Relaxed structures: TaPd3

The outermost plane of Pd on both faces of a (10-10) film of TaPd3 was replaced by Ni, Pt or Au. The film has 24 atoms in its cell. They relaxed, at the in-plane lattice that an earlier step gave it.

A (10-10) film of TaPd3, about 14 Å thick ({10-10} on the underlying hexagonal axes), relaxed in PBEsol:
24
Lattice="5.4773 0 0 0 4.6061 0 0 0 25.6351" pbc="T T F"
Pd 1.386 3.455 6.527
Pd 4.091 3.455 6.527
Pd 0 1.152 7.233
Ta 2.739 1.152 7.363
Ta 0 3.455 8.743
Pd 2.739 3.455 8.905
Pd 1.354 1.152 9.643
Pd 4.123 1.152 9.643
Pd 1.351 3.455 11.245
Pd 4.126 3.455 11.245
Pd 2.739 1.152 12.034
Ta 0 1.152 12.064
Pd 0 3.455 13.601
Ta 2.739 3.455 13.571
Pd 1.388 1.152 14.39
Pd 4.09 1.152 14.39
Pd 1.384 3.455 15.993
Pd 4.093 3.455 15.993
Pd 0 1.152 16.73
Ta 2.739 1.152 16.892
Ta 0 3.455 18.273
Pd 2.739 3.455 18.402
Pd 1.352 1.152 19.108
Pd 4.125 1.152 19.108

A (10-10) film of TaPd3, about 14 Å thick ({10-10} on the underlying hexagonal axes), relaxed in r2SCAN:
24
Lattice="5.4773 0 0 0 4.6061 0 0 0 25.6351" pbc="T T F"
Pd 1.388 3.455 6.448
Pd 4.089 3.455 6.448
Pd 0 1.152 7.18
Ta 2.739 1.152 7.323
Ta 0 3.455 8.679
Pd 2.739 3.455 8.86
Pd 1.352 1.152 9.613
Pd 4.125 1.152 9.613
Pd 1.35 3.455 11.226
Pd 4.127 3.455 11.226
Pd 2.739 1.152 12.032
Ta 0 1.152 12.069
Pd 0 3.455 13.603
Ta 2.739 3.455 13.567
Pd 1.388 1.152 14.409
Pd 4.089 1.152 14.409
Pd 1.386 3.455 16.022
Pd 4.091 3.455 16.022
Pd 0 1.152 16.775
Ta 2.739 1.152 16.956
Ta 0 3.455 18.312
Pd 2.739 3.455 18.455
Pd 1.35 1.152 19.187
Pd 4.127 1.152 19.187

A (10-10) film of TaPd3, about 14 Å thick ({10-10} on the underlying hexagonal axes), with Ni for the outermost Pd, relaxed in PBEsol:
24
Lattice="5.4773 0 0 0 4.6061 0 0 0 25.5815" pbc="T T F"
Ni 1.372 3.455 6.709
Ni 4.105 3.455 6.709
Pd 0 1.152 7.136
Ta 2.739 1.152 7.343
Ta 0 3.455 8.689
Pd 2.739 3.455 8.873
Pd 1.351 1.152 9.618
Pd 4.127 1.152 9.618
Pd 1.355 3.455 11.222
Pd 4.122 3.455 11.222
Ta 0 1.152 12.035
Pd 2.739 1.152 12.002
Ta 2.739 3.455 13.546
Pd 0 3.455 13.58
Pd 1.383 1.152 14.36
Pd 4.094 1.152 14.36
Pd 1.388 3.455 15.964
Pd 4.089 3.455 15.964
Pd 0 1.152 16.709
Ta 2.739 1.152 16.893
Ta 0 3.455 18.238
Pd 2.739 3.455 18.446
Ni 1.367 1.152 18.873
Ni 4.111 1.152 18.873

A (10-10) film of TaPd3, about 14 Å thick ({10-10} on the underlying hexagonal axes), with Ni for the outermost Pd, relaxed in r2SCAN:
24
Lattice="5.4773 0 0 0 4.6061 0 0 0 25.5815" pbc="T T F"
Ni 1.374 3.455 6.648
Ni 4.103 3.455 6.648
Pd 0 1.152 7.061
Ta 2.739 1.152 7.296
Ta 0 3.455 8.616
Pd 2.739 3.455 8.835
Pd 1.348 1.152 9.586
Pd 4.129 1.152 9.586
Pd 1.355 3.455 11.206
Pd 4.123 3.455 11.206
Ta 0 1.152 12.039
Pd 2.739 1.152 11.996
Ta 2.739 3.455 13.542
Pd 0 3.455 13.586
Pd 1.384 1.152 14.376
Pd 4.093 1.152 14.376
Pd 1.391 3.455 15.995
Pd 4.087 3.455 15.995
Pd 0 1.152 16.746
Ta 2.739 1.152 16.966
Ta 0 3.455 18.285
Pd 2.739 3.455 18.521
Ni 1.365 1.152 18.933
Ni 4.113 1.152 18.933

A (10-10) film of TaPd3, about 14 Å thick ({10-10} on the underlying hexagonal axes), with Pt for the outermost Pd, relaxed in PBEsol:
24
Lattice="5.4773 0 0 0 4.6061 0 0 0 25.5815" pbc="T T F"
Pt 1.377 3.455 6.528
Pt 4.101 3.455 6.528
Pd 0 1.152 7.164
Ta 2.739 1.152 7.26
Ta 0 3.455 8.723
Pd 2.739 3.455 8.921
Pd 1.355 1.152 9.603
Pd 4.122 1.152 9.603
Pd 1.353 3.455 11.232
Pd 4.125 3.455 11.232
Ta 0 1.152 12.02
Pd 2.739 1.152 11.995
Pd 0 3.455 13.587
Ta 2.739 3.455 13.562
Pd 1.386 1.152 14.35
Pd 4.091 1.152 14.35
Pd 1.384 3.455 15.978
Pd 4.094 3.455 15.978
Pd 0 1.152 16.661
Ta 2.739 1.152 16.858
Ta 0 3.455 18.321
Pd 2.739 3.455 18.417
Pt 1.362 1.152 19.053
Pt 4.115 1.152 19.053

A (10-10) film of TaPd3, about 14 Å thick ({10-10} on the underlying hexagonal axes), with Pt for the outermost Pd, relaxed in r2SCAN:
24
Lattice="5.4773 0 0 0 4.6061 0 0 0 25.5815" pbc="T T F"
Pt 1.378 3.455 6.46
Pt 4.1 3.455 6.46
Pd 0 1.152 7.11
Ta 2.739 1.152 7.208
Ta 0 3.455 8.657
Pd 2.739 3.455 8.884
Pd 1.353 1.152 9.572
Pd 4.124 1.152 9.572
Pd 1.352 3.455 11.215
Pd 4.125 3.455 11.215
Ta 0 1.152 12.021
Pd 2.739 1.152 11.991
Pd 0 3.455 13.59
Ta 2.739 3.455 13.56
Pd 1.387 1.152 14.367
Pd 4.091 1.152 14.367
Pd 1.386 3.455 16.01
Pd 4.092 3.455 16.01
Pd 0 1.152 16.698
Ta 2.739 1.152 16.924
Ta 0 3.455 18.373
Pd 2.739 3.455 18.472
Pt 1.361 1.152 19.122
Pt 4.116 1.152 19.122

A (10-10) film of TaPd3, about 14 Å thick ({10-10} on the underlying hexagonal axes), with Au for the outermost Pd, relaxed in PBEsol:
24
Lattice="5.4773 0 0 0 4.6061 0 0 0 25.5815" pbc="T T F"
Au 1.377 3.455 6.396
Au 4.1 3.455 6.396
Pd 0 1.152 7.252
Ta 2.739 1.152 7.286
Ta 0 3.455 8.791
Pd 2.739 3.455 8.885
Pd 1.358 1.152 9.605
Pd 4.119 1.152 9.605
Pd 1.352 3.455 11.214
Pd 4.125 3.455 11.214
Ta 0 1.152 12.012
Pd 2.739 1.152 12.017
Pd 0 3.455 13.565
Ta 2.739 3.455 13.569
Pd 1.387 1.152 14.367
Pd 4.091 1.152 14.367
Pd 1.381 3.455 15.976
Pd 4.097 3.455 15.976
Pd 0 1.152 16.696
Ta 2.739 1.152 16.79
Ta 0 3.455 18.296
Pd 2.739 3.455 18.33
Au 1.362 1.152 19.186
Au 4.116 1.152 19.186

A (10-10) film of TaPd3, about 14 Å thick ({10-10} on the underlying hexagonal axes), with Au for the outermost Pd, relaxed in r2SCAN:
24
Lattice="5.4773 0 0 0 4.6061 0 0 0 25.5815" pbc="T T F"
Au 1.377 3.455 6.312
Au 4.101 3.455 6.312
Pd 0 1.152 7.205
Ta 2.739 1.152 7.235
Ta 0 3.455 8.736
Pd 2.739 3.455 8.841
Pd 1.357 1.152 9.576
Pd 4.12 1.152 9.576
Pd 1.352 3.455 11.195
Pd 4.125 3.455 11.195
Ta 0 1.152 12.012
Pd 2.739 1.152 12.017
Pd 0 3.455 13.564
Ta 2.739 3.455 13.57
Pd 1.386 1.152 14.386
Pd 4.091 1.152 14.386
Pd 1.382 3.455 16.006
Pd 4.096 3.455 16.006
Pd 0 1.152 16.741
Ta 2.739 1.152 16.845
Ta 0 3.455 18.347
Pd 2.739 3.455 18.377
Au 1.362 1.152 19.27
Au 4.115 1.152 19.27
